Tetragonal Y5Co2Sb from first principles

The starting structure is that of Y5Ni2Sb (I4/mcm), with Ni replaced by Co.

VASP relaxed the atoms and the lattice in PBE, with PBE PAW potentials (Co, Y_sv, Sb), a 520 eV cutoff, Gaussian smearing of 0.1 eV and 5×5×5 k-points along the computed cell's own vectors. The spins are collinear and spin–orbit coupling is left out, so no moment has an orbital part. An atom's moment is the part within a sphere round it, so the atoms' moments needn't add up to the cell's.

Computing times, on virtual CPUs of a shared server
Method | k-points | Work | Runs | Total CPU time
PBE (VASP) | 5×5×5 | 1 cell of 16 atoms, relaxed | 4 | 4.6 h
A total includes any relaxation, mostly from another method's geometry, and further runs for band edges, spin states, other properties or references, whose cells and meshes can differ.

The PBE formation energy is against the pure elements, each relaxed by the same method, and has no fitted corrections. In a test on known compounds, such values lay typically 0.05 eV per atom from measured enthalpies, and over 0.18 in one case of ten. It doesn't show whether the crystal is stable against other compounds.

The crystal is tetragonal (I4/mcm). Its 16-atom cell in extended XYZ format, in Å:
16
Lattice="-3.8075 3.8075 6.7097 3.8075 -3.8075 6.7097 3.8075 3.8075 -6.7097" pbc="T T T"
Co 4.83 1.022 0
Co -1.022 2.785 6.71
Co 2.785 1.022 6.71
Co 1.022 2.785 0
Y 0 0 0
Y 0 0 6.71
Y 1.208 5.015 1.797
Y 2.6 -1.208 4.913
Y 2.6 -1.208 8.506
Y 2.6 1.208 1.797
Y 2.6 1.208 -1.797
Y 1.208 5.015 -1.797
Y 1.208 2.6 4.913
Y 1.208 2.6 8.506
Sb 0 0 3.355
Sb 0 0 10.065

Spin moments in μB, in the same order of atoms:
PBE: 0.00 0.00 0.00 0.00 0.00 0.00 0.00 0.00 0.00 0.00 0.00 0.00 0.00 0.00 0.00 0.00

Property | Method and value
Net spin moment of the 16-atom cell | PBE gives 0.02 μB
Formation energy | PBE gives −0.427 eV/atom
Volume | PBE gives 24.32 Å³ per atom

In PBE the state given has no atom with a moment of 0.1 μB or more, and no gap or one of under 0.1 eV. Its spins started with sizes of 2.5 μB on Co. The crystal was first relaxed from a start with parallel spins, and two other patterns of signs were then tried at that geometry. Both ended with much the same moments as the first. An order that wasn't tried may lie lower. The relaxation kept the symmetry of the atoms and their starting spins. Any distortions of under 0.02 Å were then averaged out.